Orthorhombic TiMnZnPb from first principles

The starting structure is that of TiGa (P4/mmm), with Ga replaced by equal parts of Zn and Pb and half of the Ti replaced by Mn in one ordered arrangement.

How was it computed?
PBEsol: plane-wave DFT (VASP), gave the structure
PET-OMat-S: machine-learned potential, relaxed for itself

Computing times, on virtual CPUs of a shared server
Method | k-points | One run
PBEsol (VASP) | 12×9×6 | 2.5 min on 2 CPUs
PET-OMat-S | n/a | under 1 s on 1 CPU
One run is the wall time to compute the 4-atom cell from scratch, at fixed geometry with those k-points, plus any analysis of its bands, orbitals and charges, which differs between methods.

The density of states is a broadened average over interpolated bands, and can be 20% or more from the value at the Fermi level itself. The formation energy's elemental references include antiferromagnetic fcc Mn. The Fermi velocity is from interpolated bands, which at times puts it 10 to 20% too low. Bulk TiMnZnPb was computed with parallel spins. At its relaxed geometry under PBEsol, the lower of two antiparallel starts ends within 15 meV per magnetic atom, so the true order is left open.

Where are the atoms?
data_TiMnZnPb
_symmetry_space_group_name_H-M 'Pmm2'
_symmetry_Int_Tables_number 25
_cell_length_a 2.953
_cell_length_b 3.906
_cell_length_c 5.856
_cell_angle_alpha 90
_cell_angle_beta 90
_cell_angle_gamma 90
loop_
_atom_site_label
_atom_site_fract_x
_atom_site_fract_y
_atom_site_fract_z
Ti1 0.5 0.5 0.7198
Mn1 0.5 0.5 0.2876
Zn1 0 0 0.4883
Pb1 0 0 0.0043

What does the calculation predict?
Property | PBEsol | PET-OMat-S
Formation energy (eV/atom) | 0.185 | 0.159
Spin moment per atom (μB) | 0.70 | n/a
Volume per atom (Å³) | 16.89 | 17.88
Bulk modulus (GPa) | n/a | 68
Density of states at E_F (states/eV per atom) | 0.83 | n/a
Mean Fermi velocity (10⁵ m/s) | 2.5 | n/a

It has no band gap in PBEsol, and the states at the Fermi level are mainly Ti d and Mn d. With 16×12×8 k-points in place of 12×9×6, PBEsol gives a mean Fermi velocity of 2.7 × 10⁵ m/s.

What is known of its stability?
At 0 K, PET-OMat-S finds no imaginary vibration in a supercell of 64 atoms. In PBEsol it is unstable against its elements.